Relaxed structures: SnPbSSe

A uniaxial stress strained SnPbSSe along [010]. Positive strain is tensile. Indices refer to the conventional cell of the ordered crystal (Pm). The atoms and the rest of the lattice relaxed, so that the only stress is the imposed one.

SnPbSSe (Pm), -0.75% uniaxial strain along [010], relaxed in rev-vdW-DF2 (VASP):
{"group": "Pm", "cell": {"a": 4.386, "b": 4.168, "c": 11.729, "beta": 90.39}, "sites": [["Pb", "1a", 0.6184, 0, 0.6215], ["Pb", "1a", 0.8936, 0, 0.1099], ["S", "1a", 0.5221, 0, 0.8584], ["S", "1b", 0.0503, 0.5, 0.6514], ["Se", "1a", 0.9606, 0, 0.3622], ["Se", "1b", 0.4387, 0.5, 0.1472], ["Sn", "1b", 0.1289, 0.5, 0.8704], ["Sn", "1b", 0.3874, 0.5, 0.379]]}

SnPbSSe (Pm), -1.5% uniaxial strain along [010], relaxed in rev-vdW-DF2 (VASP):
{"group": "Pm", "cell": {"a": 4.412, "b": 4.136, "c": 11.735, "beta": 90.38}, "sites": [["Pb", "1a", 0.6224, 0, 0.6211], ["Pb", "1a", 0.89, 0, 0.1094], ["S", "1a", 0.5238, 0, 0.8582], ["S", "1b", 0.0525, 0.5, 0.6517], ["Se", "1a", 0.9587, 0, 0.3619], ["Se", "1b", 0.4365, 0.5, 0.1476], ["Sn", "1b", 0.132, 0.5, 0.8707], ["Sn", "1b", 0.384, 0.5, 0.3794]]}

SnPbSSe (Pm), -2.25% uniaxial strain along [010], relaxed in rev-vdW-DF2 (VASP):
{"group": "Pm", "cell": {"a": 4.438, "b": 4.105, "c": 11.74, "beta": 90.37}, "sites": [["Pb", "1a", 0.6258, 0, 0.6207], ["Pb", "1a", 0.8869, 0, 0.109], ["S", "1a", 0.5251, 0, 0.858], ["S", "1b", 0.0542, 0.5, 0.652], ["Se", "1a", 0.9574, 0, 0.3617], ["Se", "1b", 0.4349, 0.5, 0.148], ["Sn", "1b", 0.1346, 0.5, 0.871], ["Sn", "1b", 0.3811, 0.5, 0.3797]]}

SnPbSSe (Pm), -2.25% uniaxial strain along [010], other dimensions held, relaxed in rev-vdW-DF2 (VASP):
{"group": "Pm", "cell": {"a": 4.36, "b": 4.105, "c": 11.725, "beta": 90.39}, "sites": [["Pb", "1a", 0.614, 0, 0.6203], ["Pb", "1a", 0.897, 0, 0.108], ["S", "1a", 0.5257, 0, 0.8585], ["S", "1b", 0.0525, 0.5, 0.6519], ["Se", "1a", 0.9571, 0, 0.362], ["Se", "1b", 0.4375, 0.5, 0.1484], ["Sn", "1b", 0.1269, 0.5, 0.871], ["Sn", "1b", 0.3892, 0.5, 0.38]]}
